Relaxed structures: In3Ga4SbAs6

Biaxial strain was applied to In3Ga4SbAs6 in the (001) plane. Positive strain is tensile. Indices refer to the conventional cell of the ordered crystal (Cm). The atoms and the rest of the lattice relaxed, so that the only stress is the imposed one.

In3Ga4SbAs6 (Cm), relaxed in PBEsol (GPAW):
{"group": "Cm", "cell": {"a": 18.282, "b": 4.176, "c": 10.217, "beta": 111.95}, "sites": [["As", "2a", 0.0083, 0, 0.7526], ["As", "2a", 0.0802, 0.5, 0.4736], ["As", "2a", 0.1377, 0, 0.1821], ["As", "2a", 0.2056, 0.5, 0.9014], ["As", "2a", 0.2797, 0, 0.6092], ["As", "2a", 0.4359, 0, 0.0186], ["Ga", "2a", 0.0041, 0, 0.9927], ["Ga", "2a", 0.0729, 0.5, 0.7127], ["Ga", "2a", 0.144, 0, 0.4314], ["Ga", "2a", 0.2014, 0.5, 0.1396], ["In", "2a", 0.2827, 0, 0.867], ["In", "2a", 0.3589, 0.5, 0.5843], ["In", "2a", 0.4386, 0, 0.2759], ["Sb", "2a", 0.3501, 0.5, 0.3088]]}

In3Ga4SbAs6 (Cm), -2% biaxial strain in the (001) plane, relaxed in r2SCAN (VASP):
{"group": "Cm", "cell": {"a": 17.964, "b": 4.094, "c": 10.287, "beta": 111.09}, "sites": [["As", "2a", 0.0087, 0, 0.754], ["As", "2a", 0.0801, 0.5, 0.4753], ["As", "2a", 0.1365, 0, 0.1829], ["As", "2a", 0.2043, 0.5, 0.9031], ["As", "2a", 0.2782, 0, 0.609], ["As", "2a", 0.4364, 0, 0.0185], ["Ga", "2a", 0.0051, 0, 0.992], ["Ga", "2a", 0.074, 0.5, 0.7133], ["Ga", "2a", 0.1442, 0, 0.4313], ["Ga", "2a", 0.2007, 0.5, 0.1386], ["In", "2a", 0.2832, 0, 0.8659], ["In", "2a", 0.3598, 0.5, 0.5831], ["In", "2a", 0.44, 0, 0.2745], ["Sb", "2a", 0.3487, 0.5, 0.3084]]}

In3Ga4SbAs6 (Cm), -2% biaxial strain in the (001) plane, relaxed in PBEsol (GPAW):
{"group": "Cm", "cell": {"a": 17.916, "b": 4.093, "c": 10.291, "beta": 111.05}, "sites": [["As", "2a", 0.0082, 0, 0.7536], ["As", "2a", 0.0795, 0.5, 0.4743], ["As", "2a", 0.1367, 0, 0.1831], ["As", "2a", 0.2049, 0.5, 0.9025], ["As", "2a", 0.2789, 0, 0.6098], ["As", "2a", 0.4356, 0, 0.0194], ["Ga", "2a", 0.0048, 0, 0.9921], ["Ga", "2a", 0.0738, 0.5, 0.7126], ["Ga", "2a", 0.1443, 0, 0.4309], ["Ga", "2a", 0.2014, 0.5, 0.1389], ["In", "2a", 0.2832, 0, 0.8654], ["In", "2a", 0.3598, 0.5, 0.583], ["In", "2a", 0.4397, 0, 0.2746], ["Sb", "2a", 0.3493, 0.5, 0.3097]]}

In3Ga4SbAs6 (Cm), -1% biaxial strain in the (001) plane, relaxed in r2SCAN (VASP):
{"group": "Cm", "cell": {"a": 18.148, "b": 4.135, "c": 10.253, "beta": 111.53}, "sites": [["As", "2a", 0.0087, 0, 0.7534], ["As", "2a", 0.0805, 0.5, 0.475], ["As", "2a", 0.137, 0, 0.1825], ["As", "2a", 0.2046, 0.5, 0.9025], ["As", "2a", 0.2786, 0, 0.6088], ["As", "2a", 0.4366, 0, 0.0181], ["Ga", "2a", 0.0048, 0, 0.9922], ["Ga", "2a", 0.0735, 0.5, 0.7133], ["Ga", "2a", 0.1442, 0, 0.4316], ["Ga", "2a", 0.2007, 0.5, 0.1389], ["In", "2a", 0.2829, 0, 0.8667], ["In", "2a", 0.3593, 0.5, 0.5837], ["In", "2a", 0.4396, 0, 0.2751], ["Sb", "2a", 0.3492, 0.5, 0.308]]}

In3Ga4SbAs6 (Cm), -1% biaxial strain in the (001) plane, relaxed in PBEsol (GPAW):
{"group": "Cm", "cell": {"a": 18.099, "b": 4.134, "c": 10.252, "beta": 111.52}, "sites": [["As", "2a", 0.0083, 0, 0.7531], ["As", "2a", 0.0799, 0.5, 0.4739], ["As", "2a", 0.1372, 0, 0.1826], ["As", "2a", 0.2053, 0.5, 0.902], ["As", "2a", 0.2793, 0, 0.6095], ["As", "2a", 0.4358, 0, 0.019], ["Ga", "2a", 0.0044, 0, 0.9924], ["Ga", "2a", 0.0733, 0.5, 0.7126], ["Ga", "2a", 0.1441, 0, 0.4312], ["Ga", "2a", 0.2014, 0.5, 0.1393], ["In", "2a", 0.2829, 0, 0.8663], ["In", "2a", 0.3593, 0.5, 0.5836], ["In", "2a", 0.4391, 0, 0.2753], ["Sb", "2a", 0.3497, 0.5, 0.3092]]}

In3Ga4SbAs6 (Cm), +1% biaxial strain in the (001) plane, relaxed in r2SCAN (VASP):
{"group": "Cm", "cell": {"a": 18.514, "b": 4.219, "c": 10.196, "beta": 112.31}, "sites": [["As", "2a", 0.0087, 0, 0.7525], ["As", "2a", 0.0809, 0.5, 0.4742], ["As", "2a", 0.1376, 0, 0.1816], ["As", "2a", 0.2052, 0.5, 0.9016], ["As", "2a", 0.2792, 0, 0.6082], ["As", "2a", 0.4367, 0, 0.0175], ["Ga", "2a", 0.0043, 0, 0.9927], ["Ga", "2a", 0.0731, 0.5, 0.7136], ["Ga", "2a", 0.144, 0, 0.4321], ["Ga", "2a", 0.2008, 0.5, 0.1395], ["In", "2a", 0.2825, 0, 0.8679], ["In", "2a", 0.3585, 0.5, 0.585], ["In", "2a", 0.4386, 0, 0.2764], ["Sb", "2a", 0.3498, 0.5, 0.3073]]}

In3Ga4SbAs6 (Cm), +1% biaxial strain in the (001) plane, relaxed in PBEsol (GPAW):
{"group": "Cm", "cell": {"a": 18.465, "b": 4.218, "c": 10.184, "beta": 112.34}, "sites": [["As", "2a", 0.0083, 0, 0.7521], ["As", "2a", 0.0805, 0.5, 0.4731], ["As", "2a", 0.138, 0, 0.1816], ["As", "2a", 0.2058, 0.5, 0.9009], ["As", "2a", 0.28, 0, 0.6089], ["As", "2a", 0.436, 0, 0.0182], ["Ga", "2a", 0.0039, 0, 0.9931], ["Ga", "2a", 0.0726, 0.5, 0.7128], ["Ga", "2a", 0.1439, 0, 0.4317], ["Ga", "2a", 0.2014, 0.5, 0.1399], ["In", "2a", 0.2825, 0, 0.8677], ["In", "2a", 0.3585, 0.5, 0.5849], ["In", "2a", 0.4382, 0, 0.2766], ["Sb", "2a", 0.3504, 0.5, 0.3083]]}

In3Ga4SbAs6 (Cm), +2% biaxial strain in the (001) plane, relaxed in r2SCAN (VASP):
{"group": "Cm", "cell": {"a": 18.698, "b": 4.261, "c": 10.172, "beta": 112.66}, "sites": [["As", "2a", 0.0087, 0, 0.7521], ["As", "2a", 0.081, 0.5, 0.4737], ["As", "2a", 0.138, 0, 0.1813], ["As", "2a", 0.2054, 0.5, 0.901], ["As", "2a", 0.2794, 0, 0.6078], ["As", "2a", 0.4368, 0, 0.0173], ["Ga", "2a", 0.0043, 0, 0.9931], ["Ga", "2a", 0.0729, 0.5, 0.7136], ["Ga", "2a", 0.1439, 0, 0.4323], ["Ga", "2a", 0.2009, 0.5, 0.1398], ["In", "2a", 0.2824, 0, 0.8684], ["In", "2a", 0.3581, 0.5, 0.5856], ["In", "2a", 0.4382, 0, 0.2769], ["Sb", "2a", 0.3502, 0.5, 0.307]]}

In3Ga4SbAs6 (Cm), +2% biaxial strain in the (001) plane, relaxed in PBEsol (GPAW):
{"group": "Cm", "cell": {"a": 18.648, "b": 4.26, "c": 10.154, "beta": 112.7}, "sites": [["As", "2a", 0.0082, 0, 0.7516], ["As", "2a", 0.0807, 0.5, 0.4727], ["As", "2a", 0.1384, 0, 0.1812], ["As", "2a", 0.2061, 0.5, 0.9004], ["As", "2a", 0.2802, 0, 0.6086], ["As", "2a", 0.436, 0, 0.0178], ["Ga", "2a", 0.0037, 0, 0.9934], ["Ga", "2a", 0.0724, 0.5, 0.713], ["Ga", "2a", 0.1438, 0, 0.432], ["Ga", "2a", 0.2015, 0.5, 0.1403], ["In", "2a", 0.2824, 0, 0.8683], ["In", "2a", 0.3581, 0.5, 0.5855], ["In", "2a", 0.4378, 0, 0.2772], ["Sb", "2a", 0.3507, 0.5, 0.3079]]}

In3Ga4SbAs6 (Cm), +2% biaxial strain in the (001) plane, other dimensions held, relaxed in r2SCAN (VASP):
{"group": "Cm", "cell": {"a": 18.698, "b": 4.261, "c": 10.253, "beta": 112.33}, "sites": [["As", "2a", 0.0085, 0, 0.7526], ["As", "2a", 0.0808, 0.5, 0.4739], ["As", "2a", 0.1379, 0, 0.1813], ["As", "2a", 0.2053, 0.5, 0.901], ["As", "2a", 0.2793, 0, 0.6078], ["As", "2a", 0.4367, 0, 0.0181], ["Ga", "2a", 0.0043, 0, 0.9933], ["Ga", "2a", 0.0731, 0.5, 0.7139], ["Ga", "2a", 0.144, 0, 0.4321], ["Ga", "2a", 0.2011, 0.5, 0.1393], ["In", "2a", 0.2825, 0, 0.8675], ["In", "2a", 0.3582, 0.5, 0.5849], ["In", "2a", 0.4383, 0, 0.2769], ["Sb", "2a", 0.35, 0.5, 0.3073]]}

In3Ga4SbAs6 (Cm), +2% biaxial strain in the (001) plane, other dimensions held, relaxed in PBEsol (GPAW):
{"group": "Cm", "cell": {"a": 18.648, "b": 4.26, "c": 10.246, "beta": 112.34}, "sites": [["As", "2a", 0.008, 0, 0.7522], ["As", "2a", 0.0804, 0.5, 0.473], ["As", "2a", 0.1382, 0, 0.1812], ["As", "2a", 0.206, 0.5, 0.9004], ["As", "2a", 0.28, 0, 0.6085], ["As", "2a", 0.4359, 0, 0.0188], ["Ga", "2a", 0.0038, 0, 0.9936], ["Ga", "2a", 0.0726, 0.5, 0.7133], ["Ga", "2a", 0.1439, 0, 0.4317], ["Ga", "2a", 0.2017, 0.5, 0.1397], ["In", "2a", 0.2826, 0, 0.8673], ["In", "2a", 0.3582, 0.5, 0.5848], ["In", "2a", 0.438, 0, 0.2772], ["Sb", "2a", 0.3506, 0.5, 0.3083]]}
